Relaxed structures: GaN

In GaN, a fraction x of the Ga atoms was replaced by Al. Every composition used one cell of 8 atoms with 4 of these sites, and the atoms and the lattice relaxed.

GaN (F-43m), relaxed in optPBE-vdW (VASP):
{"group": "F-43m", "cell": {"a": 4.56}, "sites": [["Ga", "4a", 0, 0, 0], ["N", "4d", 0.25, 0.25, 0.75]]}

AlGaN2 (P-4m2), relaxed in optPBE-vdW (VASP):
{"group": "P-4m2", "cell": {"a": 3.173, "c": 4.471}, "sites": [["Al", "1a", 0, 0, 0], ["Ga", "1c", 0.5, 0.5, 0.5], ["N", "2g", 0, 0.5, 0.2374]]}

AlN (F-43m), relaxed in optPBE-vdW (VASP):
{"group": "F-43m", "cell": {"a": 4.406}, "sites": [["Al", "4a", 0, 0, 0], ["N", "4d", 0.25, 0.25, 0.75]]}
